Relaxed structures: InSb

In InSb, a fraction x of the In atoms was replaced by Al. Every composition used one cell of 24 atoms with 12 of these sites, and the atoms and the lattice relaxed.

InSb (Cmcm), relaxed in PBEsol:
{"group": "Cmcm", "cell": {"a": 6.032, "b": 6.145, "c": 17.64}, "sites": [["In", "4c", 0, 0.0487, 0.25], ["In", "8f", 0, 0.4029, 0.0876], ["Sb", "4c", 0, 0.4534, 0.75], ["Sb", "8f", 0, 0.0966, 0.576]]}

InSb (Cmcm), relaxed in HSE06:
{"group": "Cmcm", "cell": {"a": 6.062, "b": 6.165, "c": 18.049}, "sites": [["In", "4c", 0, 0.0458, 0.25], ["In", "8f", 0, 0.4149, 0.0898], ["Sb", "4c", 0, 0.4552, 0.75], ["Sb", "8f", 0, 0.0852, 0.5743]]}

InSb (Cmcm), relaxed in HSE12:
{"group": "Cmcm", "cell": {"a": 6.047, "b": 6.148, "c": 18.058}, "sites": [["In", "4c", 0, 0.046, 0.25], ["In", "8f", 0, 0.4162, 0.0902], ["Sb", "4c", 0, 0.4548, 0.75], ["Sb", "8f", 0, 0.0841, 0.5741]]}

AlIn2Sb3 (Imm2), relaxed in PBEsol:
{"group": "Imm2", "cell": {"a": 5.924, "b": 34.316, "c": 6.066}, "sites": [["Al", "4d", 0, 0.0815, 0.3775], ["Al", "4d", 0, 0.3349, 0.6156], ["In", "2a", 0, 0, 0.0291], ["In", "2b", 0, 0.5, 0.0362], ["In", "4d", 0, 0.1706, 0.6164], ["In", "4d", 0, 0.2473, 0.9847], ["In", "4d", 0, 0.4172, 0.3824], ["Sb", "2a", 0, 0, 0.5186], ["Sb", "2b", 0, 0.5, 0.5326], ["Sb", "4d", 0, 0.085, 0.861], ["Sb", "4d", 0, 0.1581, 0.1224], ["Sb", "4d", 0, 0.2563, 0.4882], ["Sb", "4d", 0, 0.3352, 0.115], ["Sb", "4d", 0, 0.412, 0.8784]]}

AlIn2Sb3 (Imm2), relaxed in HSE06:
{"group": "Imm2", "cell": {"a": 5.947, "b": 35.086, "c": 6.073}, "sites": [["Al", "4d", 0, 0.0801, 0.6058], ["Al", "4d", 0, 0.3328, 0.3986], ["In", "2a", 0, 0, 0.9769], ["In", "2b", 0, 0.5, 0.9713], ["In", "4d", 0, 0.1704, 0.3955], ["In", "4d", 0, 0.2483, 0.0166], ["In", "4d", 0, 0.418, 0.6041], ["Sb", "2a", 0, 0, 0.4853], ["Sb", "2b", 0, 0.5, 0.4739], ["Sb", "4d", 0, 0.0863, 0.1173], ["Sb", "4d", 0, 0.1591, 0.8921], ["Sb", "4d", 0, 0.2552, 0.5124], ["Sb", "4d", 0, 0.3365, 0.8955], ["Sb", "4d", 0, 0.411, 0.1083]]}

AlInSb2 (Amm2), relaxed in PBEsol (doubtful: the cells may differ in a second way, such as a distortion that only some of them made, so their differences needn't come from the stated change):
{"group": "Amm2", "cell": {"a": 16.595, "b": 5.743, "c": 6.318}, "sites": [["Al", "2b", 0.5, 0, 0.8888], ["Al", "4c", 0.1613, 0, 0.3754], ["In", "2a", 0, 0, 0.0257], ["In", "4c", 0.3119, 0, 0.6131], ["Sb", "2a", 0, 0, 0.516], ["Sb", "2b", 0.5, 0, 0.4423], ["Sb", "4c", 0.1778, 0, 0.9405], ["Sb", "4c", 0.3546, 0, 0.1347]]}

Al11InSb12 (Cm), relaxed in HSE06:
{"group": "Cm", "cell": {"a": 33.746, "b": 5.683, "c": 5.87, "beta": 97.03}, "sites": [["Al", "2a", 0.0391, 0.5, 0.1672], ["Al", "2a", 0.0432, 0, 0.6731], ["Al", "2a", 0.1208, 0.5, 0.5862], ["Al", "2a", 0.1234, 0, 0.1046], ["Al", "2a", 0.2073, 0, 0.8229], ["Al", "2a", 0.2942, 0, 0.67], ["Al", "2a", 0.2958, 0.5, 0.1596], ["Al", "2a", 0.3744, 0.5, 0.8945], ["Al", "2a", 0.3751, 0, 0.3965], ["Al", "2a", 0.4578, 0, 0.8421], ["Al", "2a", 0.4591, 0.5, 0.3411], ["In", "2a", 0.199, 0.5, 0.3654], ["Sb", "2a", 0.0384, 0, 0.1674], ["Sb", "2a", 0.0389, 0.5, 0.6672], ["Sb", "2a", 0.1195, 0.5, 0.0838], ["Sb", "2a", 0.1266, 0, 0.6132], ["Sb", "2a", 0.213, 0, 0.3277], ["Sb", "2a", 0.218, 0.5, 0.8698], ["Sb", "2a", 0.2921, 0, 0.1611], ["Sb", "2a", 0.2924, 0.5, 0.6485], ["Sb", "2a", 0.3757, 0, 0.8788], ["Sb", "2a", 0.3768, 0.5, 0.3814], ["Sb", "2a", 0.4592, 0, 0.3405], ["Sb", "2a", 0.46, 0.5, 0.8376]]}

AlSb (Cmcm), relaxed in PBEsol:
{"group": "Cmcm", "cell": {"a": 5.664, "b": 5.838, "c": 16.359}, "sites": [["Al", "4c", 0, 0.0296, 0.25], ["Al", "8f", 0, 0.3669, 0.0836], ["Sb", "4c", 0, 0.4852, 0.75], ["Sb", "8f", 0, 0.1353, 0.5804]]}

AlSb (Cmcm), relaxed in HSE06:
{"group": "Cmcm", "cell": {"a": 5.67, "b": 5.861, "c": 16.49}, "sites": [["Al", "4c", 0, 0.0168, 0.25], ["Al", "8f", 0, 0.3695, 0.0848], ["Sb", "4c", 0, 0.4991, 0.75], ["Sb", "8f", 0, 0.1335, 0.5789]]}

AlSb (Cmcm), relaxed in HSE12:
{"group": "Cmcm", "cell": {"a": 5.658, "b": 5.854, "c": 16.475}, "sites": [["Al", "4c", 0, 0.0175, 0.25], ["Al", "8f", 0, 0.3701, 0.0851], ["Sb", "4c", 0, 0.4989, 0.75], ["Sb", "8f", 0, 0.133, 0.5785]]}
